Relaxed structures from a DFT study of interstitial Cl in CdSe (P63mc)

They can include metastable forms and reference structures, such as a clean host or a free molecule. Learned potentials proposed many of the starting structures, and made any amorphous part.

A periodic cell (Cd24ClSe24, charge -1), relaxed in r2SCAN+rVV10:
49
Lattice="8.6326 0 -7.0431 -4.3163 7.476 -7.0431 4.3163 7.476 7.0431" pbc="T T T"
Cd 4.34 5.076 -10.533
Cd 2.239 8.676 -10.542
Cd 6.413 8.694 -10.515
Cl 4.325 7.486 -9.368
Se 4.316 4.736 -7.818
Se 1.929 8.827 -7.823
Se 6.687 8.856 -7.801
Cd 4.298 9.851 -7.151
Cd 8.559 2.555 -7.123
Cd -2.07 6.25 -7.119
Cd 2.242 6.27 -7.141
Cd 6.379 6.287 -7.147
Cd 6.441 13.607 -7.127
Se 8.638 2.598 -4.519
Se -2.051 6.199 -4.512
Se 2.215 6.248 -4.466
Se 6.457 6.265 -4.472
Se 4.31 9.929 -4.474
Se 6.404 13.645 -4.518
Se 4.364 2.443 -4.343
Se -0.059 9.973 -4.336
Se 8.676 10.031 -4.325
Cd 0.075 4.991 -3.599
Cd 4.339 4.969 -3.576
Cd 8.62 5.04 -3.611
Cd 2.146 8.733 -3.571
Cd 6.495 8.742 -3.579
Cd 4.295 12.412 -3.607
Se 8.593 4.906 -0.965
Se -0.047 5.045 -0.955
Se 4.386 12.459 -0.961
Se 2.072 1.265 -0.92
Se 4.244 5.001 -0.922
Se 6.469 8.639 -0.925
Se 10.795 8.642 -0.909
Se 2.215 8.755 -0.916
Se 0.059 12.506 -0.91
Cd 6.45 6.149 -0.055
Cd 2.107 6.269 -0.042
Cd 4.379 9.982 -0.048
Cd 4.13 2.562 0.083
Cd 8.63 9.77 0.076
Cd 0.17 10.075 0.096
Se 6.457 6.215 2.591
Se 2.171 6.275 2.604
Se 4.363 9.963 2.599
Cd 4.305 4.995 3.503
Cd 6.5 8.699 3.496
Cd 2.196 8.754 3.507

A periodic cell (Cd24ClSe24, charge +1), relaxed in r2SCAN+rVV10:
49
Lattice="8.6326 0 -7.0431 -4.3163 7.476 -7.0431 4.3163 7.476 7.0431" pbc="T T T"
Cl 5.576 6.47 -11.696
Se 4.256 4.958 -7.973
Se 6.421 8.678 -7.924
Se 2.083 8.796 -7.944
Cd 2.14 6.296 -7.181
Cd 4.269 10.005 -7.121
Cd 8.554 9.966 -7.062
Cd 6.362 6.221 -7.03
Cd 8.583 2.365 -6.821
Se -0.179 6.557 -4.535
Se 2.253 6.576 -4.51
Se 4.44 10.07 -4.478
Se 4.284 2.535 -4.399
Se 6.295 6.232 -4.393
Se 8.615 9.958 -4.416
Se 0.033 10.2 -4.4
Se 6.231 13.814 -4.412
Se 8.754 2.45 -4.228
Cd 8.475 4.969 -3.567
Cd 2.228 1.199 -3.468
Cd 6.493 1.332 -3.534
Cd -1.896 8.678 -3.478
Cd 6.472 8.701 -3.503
Cd 2.235 9.075 -3.523
Cd 8.156 12.339 -3.507
Cd 4.165 12.482 -3.494
Cd 4.198 4.956 -3.437
Cd 10.718 8.713 -3.421
Cd -0.132 4.456 -3.089
Se 8.521 5.018 -0.92
Se 6.392 8.72 -0.871
Se 2.092 8.776 -0.909
Se 4.276 12.456 -0.868
Se 2.111 1.271 -0.832
Se 4.205 5.024 -0.84
Se 10.731 8.754 -0.801
Se -0.125 12.471 -0.847
Se -0.066 4.898 -0.589
Cd 2.088 13.697 -0.16
Cd 4.259 2.527 0.028
Cd 6.394 6.236 0.019
Cd 10.656 6.238 -0.003
Cd 2.093 6.317 0.014
Cd 4.249 9.982 0.003
Cd 8.53 9.96 0.008
Se 1.967 6.292 2.646
Se 4.306 9.758 2.642
Se 6.354 6.237 2.658
Cd 4.132 5.157 3.566

A periodic cell (Cd24ClSe24, atomic moments summing to 0.7 μB), relaxed in r2SCAN+rVV10:
49
Lattice="8.6326 0 -7.0431 -4.3163 7.476 -7.0431 4.3163 7.476 7.0431" pbc="T T T"
Cl 4.954 6.683 -11.778
Cd 2.201 8.68 -10.543
Se 6.432 8.72 -7.955
Se 4.24 4.973 -7.904
Se 2.097 8.677 -7.895
Cd 6.416 6.235 -7.099
Cd 4.254 9.95 -7.081
Cd 8.585 9.973 -7.073
Cd 2.052 6.191 -6.988
Cd -2.157 6.258 -7.045
Cd -0.018 9.969 -6.97
Cd 6.433 13.681 -6.959
Cd 8.597 2.447 -6.927
Se -0.768 6.79 -4.736
Se 6.494 6.275 -4.451
Se 4.377 2.513 -4.382
Se 2.324 6.213 -4.35
Se 4.308 9.923 -4.436
Se 8.619 9.983 -4.412
Se 0.108 10.23 -4.352
Se 6.046 13.701 -4.354
Se 8.653 2.55 -4.299
Cd 2.222 1.327 -3.478
Cd 4.46 4.965 -3.462
Cd 8.598 5.032 -3.492
Cd 2.13 8.729 -3.54
Cd 6.468 8.728 -3.515
Cd -2.031 8.843 -3.539
Cd 3.986 12.346 -3.505
Cd 0.175 4.814 -3.37
Cd 10.767 8.778 -3.438
Cd 8.07 12.32 -3.417
Se 2.131 1.297 -0.851
Se 8.592 4.982 -0.856
Se 2.1 8.704 -0.887
Se 6.449 8.713 -0.876
Se 4.26 12.374 -0.9
Se -0.041 4.939 -0.786
Se 4.284 4.982 -0.843
Se 10.762 8.706 -0.808
Se -0.035 12.485 -0.827
Cd 2.125 6.23 0.012
Cd 6.44 6.225 0.017
Cd 4.268 9.912 0.003
Cd 8.594 9.957 0.027
Se 6.355 6.354 2.645
Se 4.315 9.916 2.65
Se 2.068 6.326 2.652
Cd 4.22 5.187 3.598

A periodic cell (Cd24ClSe24, charge +2, atomic moments summing to 0.7 μB), relaxed in r2SCAN+rVV10:
49
Lattice="8.6326 0 -7.0431 -4.3163 7.476 -7.0431 4.3163 7.476 7.0431" pbc="T T T"
Cd 6.338 8.835 -10.502
Se 4.296 4.899 -7.999
Se 6.328 8.685 -7.904
Se 2.051 8.848 -7.946
Cd 2.189 6.309 -7.474
Cd 8.497 9.917 -7.066
Cd 8.489 2.472 -7.004
Cd 6.332 6.23 -6.991
Cd -0.117 9.949 -6.951
Cd 4.225 10.023 -7.028
Se 0.576 6.621 -4.899
Se 2.906 6.675 -4.697
Se 4.148 2.481 -4.396
Se 8.536 2.542 -4.384
Cl -2.536 6.3 -4.433
Se 6.364 6.259 -4.366
Se 8.577 9.927 -4.431
Se 4.362 10.147 -4.389
Se 6.351 13.806 -4.355
Se -0.098 9.99 -4.316
Cd 8.329 12.342 -3.557
Cd 6.366 1.357 -3.536
Cd 8.526 5.025 -3.487
Cd 6.413 8.747 -3.487
Cd 4.204 12.586 -3.455
Cd 10.658 8.659 -3.437
Cd 2.202 9.058 -3.426
Cd -0.172 4.701 -3.31
Cd 4.376 4.837 -3.342
Se 8.498 5.02 -0.858
Se 2.054 8.724 -0.857
Se 6.336 8.693 -0.858
Se 2.042 1.261 -0.789
Se -0.123 4.989 -0.781
Se 4.205 4.963 -0.766
Se 10.662 8.721 -0.822
Se -0.17 12.433 -0.802
Se 4.221 12.463 -0.785
Cd 1.988 13.699 -0.141
Cd 2.065 6.246 0.017
Cd 10.631 6.24 0.044
Cd 4.216 9.946 0.026
Cd 8.476 9.916 0.014
Cd 6.364 6.231 0.08
Se 2.036 6.225 2.647
Se 6.323 6.225 2.721
Se 4.184 9.86 2.664
Cd 4.154 5.014 3.597
Cd 6.369 8.691 3.612

A periodic cell (Cd24ClSe24, charge +1), relaxed in r2SCAN+rVV10:
49
Lattice="8.6326 0 -7.0431 -4.3163 7.476 -7.0431 4.3163 7.476 7.0431" pbc="T T T"
Cd 4.312 4.981 -10.499
Se 2.273 8.702 -8.098
Se 4.321 4.998 -7.874
Se 6.556 8.678 -7.781
Cd 2.147 6.276 -7.093
Cd -2.285 6.31 -6.988
Cd 4.352 9.872 -7.036
Cd 0.269 9.988 -7.028
Cd 6.46 6.169 -6.932
Cd 8.661 9.984 -6.911
Cd 6.373 13.422 -6.875
Se 7.572 1.517 -6.238
Se 4.267 2.586 -4.408
Se -2.22 6.287 -4.364
Se 2.217 6.313 -4.446
Se 0.083 10.002 -4.396
Se 4.34 9.953 -4.397
Se 6.504 6.195 -4.318
Se 8.646 9.954 -4.279
Se 6.4 13.587 -4.262
Cl 8.984 2.626 -3.876
Cd 6.387 1.221 -3.704
Cd 0.029 5.134 -3.645
Cd 4.296 5.035 -3.456
Cd 2.212 8.75 -3.458
Cd 6.458 8.704 -3.479
Cd 8.697 5.169 -3.361
Cd 4.255 12.371 -3.371
Cd 0.016 12.458 -3.447
Cd -1.875 8.655 -3.334
Se 0.075 5.325 -0.984
Se 2.484 1.223 -0.939
Se 10.315 8.412 -0.896
Se 8.503 4.888 -0.785
Se 4.294 4.987 -0.83
Se 6.312 8.702 -0.84
Se 2.18 8.833 -0.825
Se -0.045 12.448 -0.815
Se 4.242 12.522 -0.747
Cd 0.641 2.923 -0.485
Cd 8.398 10.023 0.023
Cd 6.426 6.243 0.078
Cd 2.265 6.384 0.064
Cd 4.285 10.059 0.137
Se 6.481 6.196 2.704
Se 2.212 6.258 2.69
Se 4.363 10.034 2.798
Cd 6.535 8.685 3.478
Cd 2.222 8.76 3.529

A periodic cell (Cd24ClSe24, charge +1), relaxed in r2SCAN+rVV10:
49
Lattice="8.6326 0 -7.0431 -4.3163 7.476 -7.0431 4.3163 7.476 7.0431" pbc="T T T"
Cd 4.121 5.154 -10.457
Cd 2.124 8.746 -10.461
Se 4.274 5.03 -7.842
Se 2.108 8.745 -7.839
Se 6.43 8.723 -7.839
Cd 8.566 2.465 -7.052
Cd 6.526 6.219 -7.054
Cd 2.072 6.228 -7.035
Cd 8.569 10.006 -7.014
Cd 4.269 9.843 -6.814
Cl 5.426 6.608 -4.613
Se 8.307 6.569 -4.55
Se 8.666 2.288 -4.408
Se 4.33 2.517 -4.424
Se -2.333 6.258 -4.402
Se 1.851 6.318 -4.402
Se -0.035 10.017 -4.386
Se 8.675 10.209 -4.396
Se 6.281 13.781 -4.358
Se 4.387 10.001 -4.223
Cd -0.24 4.96 -3.564
Cd 2.187 1.292 -3.513
Cd 3.803 4.884 -3.479
Cd 2.177 8.789 -3.537
Cd 6.679 8.784 -3.49
Cd 4.101 12.535 -3.537
Cd -2.064 8.663 -3.426
Cd -0.111 12.437 -3.432
Cd 8.519 4.47 -3.111
Se 2.094 1.237 -0.884
Se -0.036 4.921 -0.93
Se 4.273 4.945 -0.916
Se 6.434 8.697 -0.889
Se 10.719 8.748 -0.918
Se 2.065 8.767 -0.903
Se 4.228 12.488 -0.897
Se -0.12 12.505 -0.842
Se 8.58 4.895 -0.604
Cd 2.117 6.244 -0.189
Cd 4.253 9.978 -0.103
Cd 4.222 2.466 0.026
Cd 6.387 6.231 -0.01
Cd 8.563 9.983 -0.034
Cd 2.082 13.702 0.006
Cd 10.721 6.31 0.056
Se 2.117 6.511 2.49
Se 4.399 10.02 2.547
Se 6.25 6.292 2.629
Cd 2.208 8.989 3.502

A periodic cell (Cd24ClSe24, atomic moments summing to 0.7 μB), relaxed in r2SCAN+rVV10:
49
Lattice="8.6326 0 -7.0431 -4.3163 7.476 -7.0431 4.3163 7.476 7.0431" pbc="T T T"
Cd 4.314 5.058 -10.437
Se 6.378 8.546 -8.221
Se 2.22 8.764 -7.879
Se 4.326 5.009 -7.798
Cd 6.516 6.229 -6.997
Cd 2.157 6.278 -7.016
Cd 4.469 9.93 -7.02
Cd 6.578 13.553 -6.968
Cl 7.138 10.863 -5.737
Se -2.198 6.103 -4.564
Se 8.595 2.547 -4.483
Se -0.046 9.924 -4.457
Se 4.342 2.526 -4.437
Se 2.144 6.22 -4.376
Se 6.525 6.265 -4.369
Se 4.23 9.903 -4.367
Se 6.529 13.841 -4.328
Cd -2.256 8.615 -3.811
Se 8.753 9.874 -3.665
Cd 2.236 1.227 -3.554
Cd -0.034 4.998 -3.552
Cd 4.343 5.001 -3.567
Cd 4.443 12.414 -3.579
Cd 6.477 1.35 -3.461
Cd 8.689 4.993 -3.514
Cd 2.087 8.702 -3.502
Cd 6.361 8.701 -3.385
Se 0.067 12.601 -1.205
Se 2.17 1.252 -0.91
Se -0.029 4.95 -0.923
Se 8.694 4.944 -0.884
Se 4.33 4.986 -0.914
Se 4.395 12.441 -0.926
Se 10.782 8.607 -0.838
Se 2.119 8.74 -0.844
Se 6.411 8.689 -0.756
Cd -0.133 10.023 -0.701
Cd 2.21 13.669 -0.165
Cd -0.033 2.458 -0.074
Cd 4.337 2.486 -0.063
Cd 2.129 6.201 -0.118
Cd 8.632 9.941 -0.057
Cd 6.526 6.166 -0.04
Cd 4.272 9.999 0.034
Se 2.166 6.195 2.515
Se 6.614 6.223 2.587
Se 4.387 9.971 2.662
Cd 4.39 5.005 3.22
Cd 2.397 8.563 3.572

A periodic cell (Cd24ClSe24, atomic moments summing to 0.7 μB), relaxed in r2SCAN+rVV10:
49
Lattice="8.6326 0 -7.0431 -4.3163 7.476 -7.0431 4.3163 7.476 7.0431" pbc="T T T"
Cd 4.301 5.156 -10.462
Cd 6.464 8.771 -10.549
Se 6.474 8.719 -7.918
Se 2.148 8.756 -7.92
Se 4.337 5.05 -7.84
Cd 4.328 9.973 -7.066
Cd 4.305 2.55 -7.014
Cd 8.622 2.469 -7.022
Cd 2.151 6.262 -7.048
Cd 6.55 6.225 -6.947
Cl 8.913 7.313 -5.744
Se -2.205 6.314 -4.452
Se 4.274 2.511 -4.371
Se 8.641 2.576 -4.384
Se 2.071 6.236 -4.409
Se 0.007 9.936 -4.435
Se 4.406 10.005 -4.432
Se 6.475 13.806 -4.396
Se 6.285 6.171 -4.271
Se 8.631 10.193 -4.313
Cd -0.108 4.943 -3.667
Cd 2.235 8.755 -3.66
Cd 6.558 8.713 -3.561
Cd 6.474 1.335 -3.52
Cd 8.56 5.059 -3.469
Cd 10.736 8.809 -3.465
Cd 0.207 12.349 -3.488
Cd 4.376 12.482 -3.53
Cd 4.147 4.962 -3.423
Se -0.083 4.86 -1.046
Se 2.234 8.827 -1.044
Se 2.124 1.234 -0.895
Se 6.523 8.736 -0.905
Se -0.05 12.423 -0.867
Se 4.312 12.501 -0.889
Se 4.261 4.998 -0.775
Se 8.59 4.999 -0.833
Se 10.758 8.736 -0.825
Cd 2.046 6.272 -0.31
Cd 4.369 9.989 -0.085
Cd 4.275 2.468 -0.025
Cd 10.757 6.239 0.005
Cd 6.445 6.272 0.006
Cd 2.113 13.696 -0.046
Cd 0.049 9.899 0.059
Se 6.53 6.261 2.648
Se 4.272 9.924 2.556
Se 2.288 6.194 2.945
Cd 6.427 8.753 3.513

A periodic cell (Cd48ClSe48, charge -1), relaxed in r2SCAN+rVV10:
97
Lattice="0 0 14.0861 12.9489 7.476 0 0 14.9521 0" pbc="T T T"
Cd 8.657 9.943 0.032
Cd 0.002 9.984 0.033
Cd 4.295 17.42 0.033
Cd 2.149 6.213 0.059
Cd 6.489 6.213 0.06
Cd 4.318 9.97 0.059
Cd 6.466 13.688 0.06
Cd 10.804 13.689 0.058
Cd 8.635 17.447 0.06
Se 0.003 2.577 2.58
Se 2.245 13.648 2.58
Se 10.711 21.122 2.579
Se 2.17 6.246 2.697
Se 6.451 6.213 2.697
Se 4.339 9.935 2.697
Se 8.675 9.934 2.677
Se 0.004 10.002 2.677
Se 6.507 13.688 2.697
Se 10.786 13.724 2.696
Se 4.28 17.411 2.677
Se 8.616 17.413 2.697
Cd 0.003 5.004 3.546
Cd 4.347 12.432 3.545
Cd 8.609 19.91 3.549
Cd 4.302 4.94 3.556
Cd 2.142 8.743 3.557
Cd 6.517 8.712 3.558
Cd 10.858 8.672 3.585
Cd 8.656 12.415 3.557
Cd 0.004 12.523 3.586
Cd 2.098 16.151 3.589
Cd 6.439 16.187 3.556
Cd 10.813 16.221 3.558
Cl 0.003 14.942 4.783
Se -0.001 4.916 6.193
Se 4.392 5.009 6.2
Se 2.153 8.623 6.2
Se 6.403 8.757 6.201
Se 4.269 12.474 6.193
Se 8.557 12.486 6.2
Se 10.796 16.101 6.2
Se 6.546 16.23 6.2
Se 8.678 19.95 6.196
Se 10.565 8.837 6.301
Se 0.001 12.187 6.301
Se 2.385 16.317 6.305
Cd -0.001 2.353 6.965
Cd 2.052 13.756 6.966
Cd 10.899 21.23 6.965
Cd 2.175 6.129 7.065
Cd 6.538 6.277 7.065
Cd 4.232 9.982 7.066
Cd 10.773 13.608 7.065
Cd 6.408 13.75 7.065
Cd 8.715 17.457 7.066
Cd 0.001 9.757 7.199
Cd 8.461 10.055 7.199
Cd 4.493 17.531 7.201
Se 0 2.472 9.655
Se 2.171 6.205 9.716
Se 6.48 6.236 9.716
Se 4.299 9.953 9.716
Se 2.152 13.699 9.656
Se 6.47 13.711 9.716
Se 10.779 13.682 9.716
Se 8.65 17.429 9.716
Se 10.799 21.174 9.655
Se 0.001 9.907 9.82
Se 8.59 9.98 9.82
Se 4.362 17.458 9.821
Cd 10.799 8.705 10.541
Cd 0.001 12.457 10.541
Cd 2.152 16.183 10.539
Cd 0 4.95 10.552
Cd 4.333 5.006 10.639
Cd 2.179 8.679 10.638
Cd 6.438 8.709 10.638
Cd 4.298 12.46 10.555
Cd 8.616 12.48 10.637
Cd 6.513 16.184 10.641
Cd 10.771 16.156 10.638
Cd 8.652 19.936 10.552
Se 0.002 5.003 13.195
Se 10.798 8.708 13.19
Se 4.345 12.434 13.196
Se 0.003 12.455 13.19
Se 2.155 16.185 13.188
Se 8.609 19.91 13.195
Se 4.317 4.98 13.28
Se 2.166 8.71 13.278
Se 6.472 8.707 13.278
Se 8.637 12.455 13.278
Se 6.481 16.182 13.281
Se 10.787 16.186 13.278
Cd 0.003 2.503 14.056
Cd 2.18 13.686 14.056
Cd 10.774 21.16 14.054

A periodic cell (Cd48ClSe48, charge +1), relaxed in r2SCAN+rVV10:
97
Lattice="0 0 14.0861 12.9489 7.476 0 0 14.9521 0" pbc="T T T"
Cd 4.348 2.535 0.012
Cd 2.154 6.233 0.018
Cd 6.489 6.206 0.007
Cd 10.802 6.238 0.011
Cd 8.668 9.957 0.025
Cd 10.805 13.691 0.018
Cd 12.94 17.444 0.015
Cd 0.024 2.49 0.075
Cl 1.364 13.929 2.447
Se 4.293 14.04 2.521
Se 6.709 14.051 2.5
Se 4.399 2.719 2.644
Se 10.636 6.331 2.649
Se 4.342 9.742 2.639
Se 8.799 17.548 2.634
Se 0.141 2.456 2.709
Se 2.031 6.237 2.658
Se 6.431 6.226 2.651
Se 0.03 9.974 2.668
Se 8.67 9.99 2.676
Se 10.701 13.68 2.669
Cd 12.862 12.408 3.543
Cd 2.425 16.202 3.542
Cd 6.583 16.533 3.549
Cd 8.559 5.034 3.587
Cd 4.222 5.164 3.598
Cd 2.123 8.667 3.607
Cd 6.588 8.663 3.573
Cd 10.884 8.795 3.561
Cd 8.596 12.411 3.645
Cd 10.846 16.155 3.553
Cd 12.553 19.833 3.618
Cd 4.214 11.923 3.939
Se 4.302 5.011 6.221
Se 2.156 8.724 6.231
Se 6.504 8.708 6.205
Se 10.807 8.727 6.197
Se 12.943 12.441 6.184
Se 0.001 12.46 6.196
Se 8.622 12.457 6.248
Se 2.19 16.158 6.157
Se 6.473 16.221 6.161
Se 10.803 16.185 6.188
Se 8.642 19.925 6.214
Se 4.321 12.36 6.449
Cd 0.033 2.473 7.05
Cd 4.314 2.506 7.059
Cd 2.126 6.224 7.09
Cd 6.487 6.217 7.086
Cd 10.79 6.241 7.084
Cd 8.653 9.946 7.103
Cd 2.139 13.714 7.111
Cd 10.815 13.703 7.078
Cd 6.494 13.758 7.079
Cd 8.645 17.427 7.068
Cd 12.937 17.444 7.09
Cd 4.343 9.815 7.214
Se 0.033 2.479 9.696
Se 4.306 2.514 9.695
Se 2.134 6.229 9.726
Se 6.482 6.223 9.721
Se 10.802 6.246 9.72
Se 0.008 9.972 9.725
Se 8.656 9.965 9.732
Se 2.146 13.708 9.745
Se 6.476 13.739 9.719
Se 10.81 13.701 9.713
Se 8.669 17.442 9.701
Se 4.34 9.906 9.822
Cd 4.322 12.441 10.526
Cd 8.638 12.472 10.547
Cd 6.48 16.254 10.543
Cd 4.306 5.005 10.577
Cd 2.135 8.703 10.624
Cd 6.537 8.691 10.638
Cd 10.825 8.736 10.6
Cd 12.946 12.43 10.603
Cd 2.178 16.207 10.613
Cd 10.81 16.184 10.595
Cd 8.647 19.934 10.565
Cd 12.933 19.927 10.608
Se 0.008 4.965 13.246
Se 4.31 5.018 13.214
Se 8.654 4.996 13.207
Se 10.833 8.732 13.244
Se 4.372 12.438 13.185
Se 8.682 12.427 13.19
Se 10.801 16.18 13.238
Se 6.491 16.263 13.185
Se 2.195 1.267 13.263
Se 2.155 8.729 13.261
Se 6.509 8.713 13.274
Se 0.019 12.461 13.254
Cd 6.545 13.745 13.902
Cd 2.23 13.703 13.98
Cd 4.334 9.965 14.067
Cd 8.657 17.464 14.081

A periodic cell (Cd48ClSe48, atomic moments summing to 0.7 μB), relaxed in r2SCAN+rVV10:
97
Lattice="0 0 14.0861 12.9489 7.476 0 0 14.9521 0" pbc="T T T"
Cd 8.676 9.961 0.016
Cd 6.451 13.653 0.041
Cd 8.596 17.426 0.018
Cd 0.009 2.468 0.05
Cd 4.305 2.493 0.056
Cd 10.828 21.131 0.077
Cl 0.636 14.149 2.218
Se 3.523 14.234 2.295
Se 2.105 6.334 2.641
Se 6.391 6.326 2.622
Se 4.359 9.925 2.646
Se 10.864 13.757 2.63
Se 12.94 17.475 2.639
Se 0.049 2.558 2.696
Se 4.424 2.749 2.679
Se 10.37 6.215 2.688
Se 8.726 9.991 2.663
Se 6.685 13.658 2.683
Se 8.614 17.408 2.665
Cd 2.291 1.364 3.476
Cd 10.879 8.675 3.51
Cd 6.576 8.774 3.545
Cd 6.419 16.164 3.474
Cd 8.311 4.877 3.626
Cd 0.025 5.028 3.567
Cd 4.252 5.197 3.6
Cd 2.157 8.8 3.569
Cd 8.837 12.434 3.6
Cd 10.792 16.215 3.551
Cd 12.418 19.825 3.619
Cd 4.554 12.298 3.672
Se 2.161 16.192 6.114
Se 6.459 16.177 6.135
Se 0.003 4.979 6.205
Se 4.304 5.005 6.226
Se 2.148 8.728 6.2
Se 6.511 8.714 6.186
Se 10.809 8.697 6.164
Se 8.665 12.44 6.224
Se 10.783 16.197 6.195
Se 8.603 19.902 6.242
Se 12.94 19.933 6.176
Se 4.341 12.41 6.259
Cd 0.008 2.472 7.037
Cd 2.171 13.722 7
Cd 6.505 13.715 7.049
Cd 4.316 17.429 7.018
Cd 2.142 6.237 7.09
Cd 6.468 6.235 7.102
Cd 10.776 6.223 7.069
Cd 4.339 9.896 7.083
Cd 8.671 9.942 7.083
Cd 10.809 13.712 7.092
Cd 8.598 17.399 7.08
Cd 12.936 17.443 7.076
Se 2.158 13.702 9.649
Se 0 2.469 9.678
Se 2.145 6.224 9.725
Se 6.477 6.227 9.735
Se 4.326 9.913 9.71
Se 8.661 9.95 9.721
Se -0.001 9.957 9.71
Se 6.499 13.706 9.686
Se 10.802 13.7 9.727
Se 4.327 17.434 9.663
Se 8.614 17.41 9.718
Se 10.777 21.166 9.704
Cd 4.33 12.434 10.471
Cd 2.172 16.197 10.549
Cd 0.001 4.948 10.585
Cd 4.308 4.967 10.561
Cd 2.151 8.713 10.603
Cd 6.503 8.719 10.609
Cd 10.815 8.697 10.609
Cd 8.639 12.447 10.581
Cd 0.001 12.459 10.552
Cd 6.45 16.18 10.612
Cd 10.786 16.195 10.592
Cd 8.626 19.903 10.582
Se 4.364 12.396 13.109
Se 2.164 1.273 13.185
Se 0.001 4.957 13.224
Se 4.315 4.974 13.199
Se 2.158 8.717 13.241
Se 6.512 8.707 13.244
Se 8.636 12.446 13.219
Se 0.036 12.464 13.19
Se 10.776 16.2 13.232
Se 8.654 19.909 13.22
Se 10.82 8.674 13.252
Se 6.442 16.157 13.253
Cd 2.24 13.707 14.005
Cd 2.161 6.21 14.08
Cd 6.486 6.193 14.063
Cd 4.34 9.954 14.074
Cd 10.793 13.695 14.066
Cd 12.939 17.457 14.063

A periodic cell (Cd48ClSe48, charge +1), relaxed in r2SCAN+rVV10:
97
Lattice="0 0 14.0861 12.9489 7.476 0 0 14.9521 0" pbc="T T T"
Cd 4.301 2.499 0.036
Cd 6.432 6.237 0.048
Cd 10.805 6.276 0.037
Cd 0.016 9.936 0.044
Cd 4.337 9.94 -0.001
Cd 8.628 9.975 0.009
Cd 2.167 13.703 0.023
Cd 6.434 13.693 0.031
Cd 10.796 13.684 0.036
Cd 2.145 6.225 0.051
Cd 8.655 17.283 0.144
Se 0.025 2.488 2.633
Se 4.339 9.943 2.648
Se 8.615 9.984 2.643
Se 4.328 2.501 2.677
Se 2.164 6.227 2.679
Se 6.452 6.231 2.68
Se 10.785 6.256 2.675
Se 0.022 9.954 2.677
Se 2.16 13.699 2.657
Se 6.438 13.693 2.666
Se 10.79 13.689 2.671
Se 8.653 17.36 2.758
Cd 8.619 19.899 3.449
Cd 10.791 8.775 3.491
Cd 4.297 12.426 3.549
Cd 12.946 12.449 3.516
Cd 8.608 12.475 3.527
Cd 2.17 16.187 3.525
Cd 12.943 19.937 3.504
Cd 4.304 4.977 3.579
Cd 2.184 8.719 3.555
Cd 6.485 8.726 3.564
Cd 6.446 16.163 3.579
Cd 10.855 16.159 3.585
Se 10.796 8.768 6.134
Se 0.048 12.419 6.146
Se 8.68 19.88 6.108
Se 0.027 4.972 6.158
Se 4.369 5.003 6.226
Se 2.193 8.703 6.197
Se 6.503 8.727 6.213
Se 4.314 12.429 6.194
Se 8.62 12.485 6.163
Se 2.168 16.184 6.175
Se 6.463 16.188 6.217
Se 10.83 16.167 6.221
Cd 10.839 21.192 6.831
Cd 0.016 2.486 7.029
Cd 4.303 2.505 7.032
Cd 6.597 6.227 7.005
Cd 8.655 10.001 7.044
Cd 2.17 13.698 7.049
Cd 10.812 13.658 7.027
Cd 8.651 17.416 7.006
Cd 2.175 6.207 7.062
Cd 0.039 9.943 7.052
Cd 4.331 9.948 7.1
Cd 6.462 13.691 7.067
Cl 5.558 6.536 9.497
Se 10.903 6.517 9.52
Se 8.485 6.556 9.549
Se 4.334 2.503 9.692
Se 0.126 2.575 9.668
Se 1.949 6.326 9.689
Se 0.022 9.98 9.702
Se 4.403 9.971 9.737
Se 8.697 10.187 9.676
Se 2.02 13.7 9.696
Se 6.321 13.705 9.702
Se 10.72 13.692 9.67
Se 8.649 17.214 9.668
Cd 3.875 4.875 10.645
Cd 2.232 8.785 10.597
Cd 6.674 8.791 10.576
Cd 10.866 8.999 10.566
Cd 4.177 12.44 10.586
Cd 12.831 12.485 10.619
Cd 8.518 12.629 10.633
Cd 6.429 16.144 10.632
Cd 10.896 16.12 10.597
Cd 2.201 16.172 10.582
Cd 12.886 19.875 10.669
Cd 8.495 19.385 10.979
Se -0.001 4.969 13.246
Se 4.299 4.984 13.221
Se 2.167 8.709 13.232
Se 6.495 8.687 13.189
Se 10.778 8.732 13.187
Se 4.294 12.434 13.222
Se 2.169 16.185 13.217
Se 10.818 16.171 13.229
Se 8.611 12.479 13.253
Se 6.461 16.195 13.256
Se 12.926 19.925 13.272
Se 8.624 19.836 13.484
Cd 0.004 2.469 14.083

A periodic cell (Cd24ClSe24, charge +1), relaxed in r2SCAN+rVV10:
49
Lattice="8.6326 0 -7.0431 -4.3163 7.476 -7.0431 4.3163 7.476 7.0431" pbc="T T T"
Cd 4.362 4.999 -10.539
Cd 6.476 8.734 -10.514
Se 1.328 8.291 -8.176
Cl 3.591 8.451 -8.053
Se 4.281 4.988 -7.906
Se 6.704 8.719 -7.879
Cd -2.191 6.197 -6.957
Cd 6.45 6.213 -7.023
Cd 1.992 5.855 -6.949
Cd 4.957 10.36 -6.798
Se 4.214 2.572 -4.481
Se 8.608 2.435 -4.368
Se 2.162 6.234 -4.379
Se 6.509 6.227 -4.393
Se 8.678 9.983 -4.363
Se 6.492 13.635 -4.424
Se -2.118 6.25 -4.331
Se -0.001 10.014 -4.321
Se 4.374 9.968 -4.326
Cd 6.329 1.223 -3.841
Cd 8.665 4.944 -3.589
Cd 2.163 8.732 -3.574
Cd 0.025 4.968 -3.473
Cd 4.351 5.018 -3.529
Cd 6.543 8.7 -3.504
Cd 0.034 12.512 -3.47
Cd 4.345 12.463 -3.45
Se 2.242 1.186 -0.866
Se 4.32 5.049 -0.888
Se 8.636 5.064 -0.933
Se 2.216 8.65 -0.932
Se 6.534 8.675 -0.874
Se 10.862 8.745 -0.857
Se -0.019 4.95 -0.839
Se 4.142 12.25 -0.843
Se -0.013 12.457 -0.84
Cd 8.672 9.966 -0.077
Cd 0.087 2.471 0.03
Cd 2.119 6.211 0.018
Cd 10.8 6.271 -0.021
Cd 4.207 2.686 0.142
Cd 6.479 6.222 0.063
Cd 4.357 9.792 0.055
Cd 0.216 9.993 0.057
Se 2.185 6.222 2.653
Se 6.52 6.224 2.684
Se 4.321 9.96 2.68
Cd 2.179 8.702 3.548
Cd 6.47 8.716 3.529
